Relaxed structures: InAl2NP2

In InAl2NP2, every P atom was replaced by As or Sb. Each began in the structure of InAl2NP2, and the atoms and the lattice relaxed within its symmetry.

InAl2NAs2 (Imm2), relaxed in r2SCAN:
{"group": "Imm2", "cell": {"a": 3.878, "b": 11.36, "c": 5.361}, "sites": [["Al", "4d", 0, 0.3595, 0.032], ["As", "4d", 0, 0.1722, 0.2653], ["In", "2a", 0, 0, 0.9414], ["N", "2b", 0, 0.5, 0.2139]]}

InAl2NAs2 (Imm2), relaxed in PBEsol:
{"group": "Imm2", "cell": {"a": 3.869, "b": 11.37, "c": 5.342}, "sites": [["Al", "4d", 0, 0.3599, 0.9677], ["As", "4d", 0, 0.1722, 0.736], ["In", "2a", 0, 0, 0.0592], ["N", "2b", 0, 0.5, 0.7835]]}

InAl2NSb2 (Imm2), relaxed in PBEsol:
{"group": "Imm2", "cell": {"a": 4.1, "b": 12.105, "c": 5.589}, "sites": [["Al", "4d", 0, 0.3696, 0.0451], ["In", "2a", 0, 0, 0.92], ["N", "2b", 0, 0.5, 0.221], ["Sb", "4d", 0, 0.1713, 0.2594]]}

InAl2NAs2 (Imm2), held on the lattice of InAl2NP2, relaxed in r2SCAN:
{"group": "Imm2", "cell": {"a": 3.773, "b": 11.069, "c": 5.257}, "sites": [["Al", "4d", 0, 0.3589, 0.9683], ["As", "4d", 0, 0.1723, 0.7356], ["In", "2a", 0, 0, 0.0595], ["N", "2b", 0, 0.5, 0.7827]]}

InAl2NAs2 (Imm2), held on the lattice of InAl2NP2, relaxed in PBEsol:
{"group": "Imm2", "cell": {"a": 3.763, "b": 11.068, "c": 5.236}, "sites": [["Al", "4d", 0, 0.3594, 0.0318], ["As", "4d", 0, 0.1724, 0.2631], ["In", "2a", 0, 0, 0.9401], ["N", "2b", 0, 0.5, 0.2201]]}
